Relaxed structures: LaPdSb2

The outermost plane of Sb on both faces of a (100) film of LaPdSb2 was replaced by As, Sn or Bi. The film has 16 atoms in its cell. They relaxed, at the in-plane lattice that an earlier step gave it.

A (100) film of LaPdSb2, about 9 Å thick, relaxed in PBEsol:
16
Lattice="4.4723 0 0 0 9.9273 0 0 0 19.7079" pbc="T T F"
Sb 2.236 8.766 6.153
La 2.236 2.286 6.641
Sb 0 4.881 6.704
Pd 0 0.036 6.785
Pd 2.236 0.034 8.621
Sb 2.236 4.848 8.64
La 0 7.526 8.553
Sb 0 1.589 8.905
Sb 2.236 8.338 10.803
Sb 0 5.08 11.068
Pd 0 9.893 11.087
La 2.236 2.401 11.155
Pd 2.236 9.891 12.923
Sb 2.236 5.046 13.004
La 0 7.641 13.067
Sb 0 1.161 13.555

A (100) film of LaPdSb2, about 9 Å thick, with As for the outermost Sb, relaxed in PBEsol:
16
Lattice="4.4723 0 0 0 9.9273 0 0 0 20.4019" pbc="T T F"
As 2.236 9.025 6.81
La 2.236 2.268 6.996
Pd 0 -0.001 7.111
Sb 0 4.862 7.051
La 0 7.551 8.814
Sb 2.236 4.848 8.981
Pd 2.236 0.069 9.137
Sb 0 1.648 9.204
Sb 2.236 8.279 11.197
Pd 0 9.859 11.265
Sb 0 5.08 11.421
La 2.236 2.376 11.587
Pd 2.236 0.001 13.291
Sb 2.236 5.065 13.351
La 0 7.66 13.406
As 0 0.902 13.592

A (100) film of LaPdSb2, about 9 Å thick, with Sn for the outermost Sb, relaxed in PBEsol:
16
Lattice="4.4723 0 0 0 9.9273 0 0 0 20.4019" pbc="T T F"
Sn 2.236 8.69 6.514
La 2.236 2.306 7.007
Sb 0 4.916 7.056
Pd 0 9.924 7.103
Sb 2.236 4.888 8.994
La 0 7.535 8.958
Pd 2.236 9.924 8.964
Sb 0 1.574 9.207
Sb 2.236 8.353 11.195
Pd 0 0.003 11.438
La 2.236 2.392 11.444
Sb 0 5.04 11.408
Pd 2.236 0.003 13.299
Sb 2.236 5.011 13.346
La 0 7.621 13.395
Sn 0 1.237 13.888

A (100) film of LaPdSb2, about 9 Å thick, with Bi for the outermost Sb, relaxed in PBEsol:
16
Lattice="4.4723 0 0 0 9.9273 0 0 0 20.4019" pbc="T T F"
Bi 2.236 8.641 6.316
La 2.236 2.272 6.998
Sb 0 4.915 7.046
Pd 0 0.043 7.103
Pd 2.236 9.911 8.893
Sb 2.236 4.858 8.979
La 0 7.551 8.953
Sb 0 1.555 9.257
Sb 2.236 8.373 11.145
La 2.236 2.376 11.449
Sb 0 5.07 11.423
Pd 0 0.016 11.509
Pd 2.236 9.885 13.298
Sb 2.236 5.012 13.356
La 0 7.655 13.404
Bi 0 1.286 14.086
